Relaxed structures: Sc3In3GaN7

One point defect at a time was put into Sc3In3GaN7: N vacancy (site 2 of 7); In vacancy (site 1 of 3). The perfect cell has 42 atoms. Its lattice was held, and the atoms relaxed.

Sc3In3GaN7 (Cm), relaxed in PBEsol (VASP):
{"group": "Cm", "cell": {"a": 5.542, "b": 3.2, "c": 18.304, "beta": 95.79}, "sites": [["Ga", "2a", 0.2136, 0.5, 0.1408], ["In", "2a", 0.0002, 0, 0.0005], ["In", "2a", 0.1436, 0, 0.4309], ["In", "2a", 0.4269, 0, 0.2809], ["N", "2a", 0.0022, 0.5, 0.5062], ["N", "2a", 0.068, 0, 0.2044], ["N", "2a", 0.1415, 0.5, 0.9251], ["N", "2a", 0.215, 0, 0.645], ["N", "2a", 0.2852, 0.5, 0.356], ["N", "2a", 0.3594, 0, 0.077], ["N", "2a", 0.4287, 0.5, 0.7862], ["Sc", "2a", 0.0719, 0.5, 0.7156], ["Sc", "2a", 0.2856, 0, 0.8571], ["Sc", "2a", 0.3581, 0.5, 0.5742]]}

A neutral N vacancy (site 2 of 7) in Sc3In3GaN7 (Cm), 42-atom cell, spin-polarized, relaxed in PBEsol (VASP):
41
Lattice="4.7995 2.771 0 0 5.542 0 -1.5998 -0.9237 18.211" pbc="T T T"
In 3.197 5.54 0.009
In -0.003 -0.002 0.076
In 1.597 2.769 0.076
N -0.006 3.691 1.322
N 3.197 3.696 1.324
N 1.6 6.462 1.324
Sc -0.001 1.849 2.658
Sc 1.601 4.619 2.657
Sc 3.201 7.388 2.658
N 0.001 0 3.873
N 1.601 2.772 3.873
N 3.196 5.54 3.875
Sc 1.597 0.926 5.188
Sc 0.001 3.695 5.188
Sc 3.2 3.691 5.188
N -0.002 1.85 6.47
N 1.607 4.623 6.466
N 3.201 7.386 6.47
Sc -0.001 -0.001 7.723
Sc 1.599 2.771 7.723
Sc 3.2 5.542 7.722
N 0.008 3.699 9.011
N 3.2 3.699 9.009
N 1.604 6.464 9.009
In 0.004 1.849 10.32
In 3.203 1.849 10.32
In 1.604 4.62 10.328
N -0.021 0.016 11.736
N 1.603 2.744 11.736
N 3.228 5.558 11.737
In 0.036 3.715 13.066
In 3.17 3.714 13.063
In 1.602 6.43 13.063
N -0.003 1.846 14.502
N 3.197 7.387 14.502
Ga -0.133 0.074 15.71
Ga 1.598 2.619 15.71
Ga 3.328 5.616 15.71
N 0.045 3.721 16.745
N 3.145 3.721 16.742
N 1.595 6.405 16.742

A neutral In vacancy (site 1 of 3) in Sc3In3GaN7 (Cm), 42-atom cell, spin-polarized, relaxed in PBEsol (VASP):
41
Lattice="4.7995 2.771 0 0 5.542 0 -1.5998 -0.9237 18.211" pbc="T T T"
In 1.599 2.771 0.045
In 3.199 5.541 0.045
N 1.665 0.961 1.426
N -0.002 3.617 1.426
N 3.131 3.732 1.426
Sc -0.001 1.798 2.518
Sc 3.24 1.871 2.519
Sc 1.557 4.642 2.518
N -0.001 0 3.918
N 1.599 2.77 3.929
N 3.199 5.542 3.929
Sc 1.608 0.928 5.127
Sc 0 3.685 5.127
Sc 3.191 3.699 5.127
N 0 1.847 6.473
N 3.2 1.848 6.473
N 1.6 4.619 6.473
Sc 0 0 7.718
Sc 1.6 2.771 7.722
Sc 3.2 5.542 7.722
N 1.598 0.922 8.996
N 0.004 3.694 8.996
N 3.201 3.699 8.996
In 3.201 1.848 10.35
In 0.001 1.848 10.357
In 1.601 4.619 10.357
N -0.013 -0.007 11.732
N 1.614 2.764 11.73
N 3.2 5.558 11.73
In 1.601 0.924 13.125
In 0.001 3.696 13.124
In 3.201 3.695 13.124
N 0.002 1.852 14.384
N 1.605 4.618 14.384
N 3.202 1.849 14.57
Ga -0.08 -0.046 15.802
Ga 1.673 2.728 15.796
Ga 3.199 5.627 15.796
N 1.473 0.85 16.704
N 0.125 3.622 16.707
N 3.199 3.84 16.707
